Relaxed structures from a DFT study of Mo on W's site in WS2 (P63/mmc)

They can include metastable forms and reference structures, such as a clean host or a free molecule. Learned potentials proposed many of the starting structures, and made any amorphous part.

A periodic cell (MoS36W17), relaxed in r2SCAN+rVV10:
54
Lattice="9.5115 0 0 4.7557 8.2372 0 0 0 12.4942" pbc="T T T"
S 1.59 0.92 1.561
S 4.759 0.919 1.56
S 7.929 0.92 1.56
S 3.172 3.665 1.559
S 6.347 3.665 1.559
S 9.515 3.666 1.561
S 4.759 6.414 1.559
S 7.932 6.412 1.557
S 11.099 6.412 1.559
W 3.166 1.828 3.117
W 6.341 1.827 3.116
Mo 9.508 1.829 3.116
W 4.754 4.576 3.115
W 7.928 4.577 3.116
W 11.092 4.575 3.116
W 6.342 7.324 3.116
W 9.509 7.321 3.117
W 12.678 7.325 3.116
S 1.589 0.92 4.672
S 4.76 0.919 4.674
S 7.93 0.92 4.673
S 3.175 3.666 4.673
S 6.346 3.665 4.672
S 9.515 3.665 4.671
S 4.76 6.412 4.671
S 7.93 6.411 4.675
S 11.1 6.411 4.675
S 3.169 1.83 7.813
S 6.34 1.83 7.813
S 9.51 1.83 7.813
S 4.755 4.576 7.813
S 7.925 4.576 7.813
S 11.095 4.576 7.813
S 6.34 7.321 7.813
S 9.51 7.321 7.813
S 12.681 7.322 7.813
W 1.59 0.92 9.371
W 4.761 0.92 9.371
W 7.931 0.92 9.371
W 3.175 3.665 9.371
W 6.346 3.665 9.371
W 9.516 3.665 9.371
W 4.76 6.411 9.371
W 7.931 6.411 9.371
W 11.101 6.411 9.371
S 3.17 1.829 10.929
S 6.34 1.829 10.929
S 9.51 1.829 10.929
S 4.755 4.575 10.929
S 7.925 4.575 10.929
S 11.096 4.575 10.929
S 6.34 7.321 10.929
S 9.511 7.321 10.929
S 12.681 7.321 10.929

A periodic cell (MoS76W37), relaxed in r2SCAN+rVV10:
114
Lattice="-11.0967 -8.2372 0 -12.6819 5.4914 0 -6.341 0 -12.4942" pbc="T T T"
S -15.847 -7.322 -10.936
S -23.775 -4.575 -10.937
S -20.603 -4.576 -10.935
S -17.436 -4.57 -10.936
S -14.269 -4.576 -10.935
S -25.36 -1.83 -10.937
S -22.19 -1.829 -10.937
S -19.021 -1.825 -10.937
S -15.852 -1.825 -10.937
S -12.683 -1.83 -10.937
S -9.513 -1.83 -10.937
S -23.779 0.916 -10.937
S -20.607 0.919 -10.937
S -17.437 0.92 -10.937
S -14.266 0.918 -10.937
S -11.097 0.915 -10.937
S -7.928 0.915 -10.936
S -19.022 3.667 -10.935
S -15.848 3.662 -10.937
Mo -17.435 -6.404 -9.375
W -14.264 -6.409 -9.375
W -25.359 -3.66 -9.375
W -22.188 -3.659 -9.375
W -19.017 -3.655 -9.375
W -15.854 -3.655 -9.375
W -12.682 -3.66 -9.375
W -23.774 -0.913 -9.375
W -20.606 -0.911 -9.375
W -17.436 -0.909 -9.375
W -14.265 -0.912 -9.375
W -11.097 -0.914 -9.375
W -7.929 -0.911 -9.375
W -22.192 1.832 -9.375
W -19.021 1.836 -9.375
W -15.85 1.833 -9.375
W -12.68 1.833 -9.375
W -9.51 1.829 -9.375
W -17.431 4.581 -9.375
S -15.847 -7.322 -7.813
S -20.603 -4.576 -7.815
S -17.436 -4.57 -7.813
S -14.269 -4.576 -7.815
S -11.096 -4.575 -7.813
S -25.359 -1.83 -7.813
S -22.19 -1.829 -7.813
S -19.021 -1.825 -7.813
S -15.852 -1.825 -7.813
S -12.682 -1.83 -7.813
S -9.513 -1.83 -7.813
S -20.606 0.919 -7.813
S -17.437 0.92 -7.813
S -14.266 0.918 -7.813
S -11.097 0.916 -7.813
S -7.928 0.915 -7.814
S -19.021 3.667 -7.815
S -15.848 3.663 -7.813
S -12.678 3.663 -7.813
S -17.437 -6.406 -4.686
S -14.266 -6.406 -4.686
S -11.096 -6.406 -4.686
S -22.193 -3.66 -4.686
S -19.022 -3.66 -4.687
S -15.852 -3.661 -4.686
S -12.681 -3.66 -4.686
S -9.511 -3.66 -4.686
S -20.607 -0.915 -4.686
S -17.437 -0.915 -4.686
S -14.267 -0.915 -4.686
S -11.096 -0.915 -4.686
S -7.926 -0.915 -4.686
S -4.755 -0.915 -4.686
S -19.022 1.831 -4.686
S -15.852 1.831 -4.686
S -12.681 1.831 -4.686
S -9.511 1.831 -4.686
S -14.266 4.577 -4.686
W -12.682 -7.322 -3.124
W -20.608 -4.576 -3.125
W -17.438 -4.576 -3.125
W -14.267 -4.576 -3.125
W -11.097 -4.576 -3.125
W -7.926 -4.576 -3.125
W -22.193 -1.83 -3.125
W -19.023 -1.83 -3.125
W -15.853 -1.831 -3.125
W -12.682 -1.83 -3.125
W -9.511 -1.83 -3.125
W -6.341 -1.83 -3.124
W -17.438 0.915 -3.125
W -14.267 0.915 -3.125
W -11.097 0.915 -3.125
W -7.926 0.915 -3.125
W -4.755 0.915 -3.125
W -15.852 3.661 -3.124
W -12.682 3.661 -3.124
S -14.266 -6.406 -1.563
S -11.096 -6.406 -1.563
S -22.192 -3.66 -1.563
S -19.022 -3.66 -1.563
S -15.852 -3.66 -1.563
S -12.681 -3.66 -1.563
S -9.511 -3.66 -1.563
S -6.34 -3.66 -1.563
S -20.607 -0.915 -1.563
S -17.437 -0.915 -1.563
S -14.267 -0.915 -1.563
S -11.096 -0.914 -1.563
S -7.925 -0.914 -1.563
S -4.755 -0.914 -1.563
S -15.851 1.831 -1.563
S -12.681 1.831 -1.563
S -9.51 1.831 -1.563
S -6.34 1.831 -1.563
S -14.266 4.577 -1.563

A periodic cell (MoS36W17), relaxed in HSE06:
54
Lattice="9.5115 0 0 4.7557 8.2372 0 0 0 12.4942" pbc="T T T"
S 1.588 0.919 1.571
S 4.758 0.918 1.57
S 7.928 0.918 1.57
S 3.171 3.663 1.569
S 6.346 3.664 1.569
S 9.514 3.665 1.571
S 4.758 6.413 1.569
S 7.931 6.411 1.567
S 11.098 6.411 1.569
W 3.167 1.828 3.117
W 6.341 1.827 3.116
Mo 9.508 1.829 3.116
W 4.754 4.576 3.115
W 7.928 4.577 3.116
W 11.092 4.575 3.116
W 6.342 7.324 3.116
W 9.509 7.321 3.117
W 12.678 7.325 3.116
S 1.588 0.919 4.662
S 4.759 0.918 4.664
S 7.929 0.919 4.662
S 3.174 3.665 4.663
S 6.345 3.664 4.662
S 9.514 3.664 4.661
S 4.759 6.411 4.661
S 7.929 6.41 4.665
S 11.099 6.41 4.665
S 3.17 1.831 7.823
S 6.341 1.831 7.823
S 9.511 1.831 7.823
S 4.756 4.577 7.823
S 7.926 4.577 7.823
S 11.097 4.577 7.823
S 6.341 7.322 7.823
S 9.511 7.322 7.823
S 12.682 7.322 7.823
W 1.59 0.92 9.371
W 4.76 0.92 9.371
W 7.931 0.92 9.371
W 3.175 3.665 9.371
W 6.346 3.665 9.371
W 9.516 3.665 9.371
W 4.76 6.411 9.371
W 7.931 6.411 9.371
W 11.101 6.411 9.371
S 3.171 1.83 10.919
S 6.341 1.83 10.919
S 9.512 1.83 10.919
S 4.756 4.576 10.919
S 7.927 4.576 10.919
S 11.097 4.576 10.919
S 6.341 7.322 10.919
S 9.512 7.322 10.919
S 12.682 7.322 10.919

A periodic cell (MoS36W17), relaxed in DD-RSH-CAM:
54
Lattice="9.5115 0 0 4.7557 8.2372 0 0 0 12.4942" pbc="T T T"
S 1.587 0.921 1.571
S 4.758 0.919 1.569
S 7.93 0.92 1.57
S 3.171 3.664 1.568
S 6.346 3.664 1.569
S 9.514 3.663 1.572
S 4.759 6.414 1.569
S 7.931 6.412 1.566
S 11.099 6.411 1.569
W 3.165 1.827 3.118
W 6.343 1.827 3.117
Mo 9.509 1.829 3.117
W 4.754 4.575 3.117
W 7.929 4.577 3.117
W 11.091 4.574 3.118
W 6.342 7.325 3.117
W 9.51 7.321 3.118
W 12.679 7.326 3.117
S 1.587 0.92 4.664
S 4.759 0.919 4.667
S 7.931 0.92 4.665
S 3.172 3.664 4.667
S 6.346 3.664 4.666
S 9.514 3.662 4.663
S 4.759 6.413 4.666
S 7.93 6.411 4.669
S 11.1 6.41 4.667
S 3.17 1.831 7.819
S 6.34 1.831 7.819
S 9.511 1.831 7.819
S 4.755 4.576 7.82
S 7.926 4.576 7.819
S 11.096 4.576 7.819
S 6.34 7.322 7.819
S 9.511 7.322 7.819
S 12.681 7.322 7.819
W 1.59 0.92 9.37
W 4.76 0.92 9.37
W 7.931 0.92 9.37
W 3.175 3.665 9.37
W 6.345 3.665 9.37
W 9.516 3.665 9.37
W 4.76 6.411 9.37
W 7.931 6.411 9.37
W 11.101 6.411 9.37
S 3.17 1.83 10.92
S 6.341 1.83 10.92
S 9.511 1.83 10.92
S 4.756 4.576 10.92
S 7.926 4.576 10.92
S 11.096 4.576 10.92
S 6.341 7.322 10.92
S 9.511 7.321 10.92
S 12.682 7.321 10.92
